Relaxed structures: In2PAs

Superlattices of In2PAs and In2PSb were built with (100) interfaces. Each has n planes of As and then n of Sb, and n was varied. Indices refer to the conventional cell of the ordered crystal (P-4m2). On the cubic axes of the simpler crystal in which P and As aren't told apart, (100) is of the type {110}. Each stands free: its atoms and lattice relaxed, so the two kinds of layer share one in-plane lattice. The two pure crystals are given unstrained, in the same structure.

In4P2SbAs (Pmm2), 2 + 2 superlattice, relaxed in PBEsol (VASP):
{"group": "Pmm2", "cell": {"a": 4.303, "b": 17.24, "c": 6.094}, "sites": [["As", "2h", 0.5, 0.38, 0.001], ["In", "1c", 0.5, 0, 0.2657], ["In", "1d", 0.5, 0.5, 0.2668], ["In", "2g", 0, 0.1277, 0.7159], ["In", "2g", 0, 0.3777, 0.7494], ["In", "2h", 0.5, 0.2609, 0.2671], ["P", "1a", 0, 0, 0.4965], ["P", "1b", 0, 0.5, 0.5037], ["P", "2g", 0, 0.2565, 0.5005], ["Sb", "2h", 0.5, 0.1302, 0.9998]]}
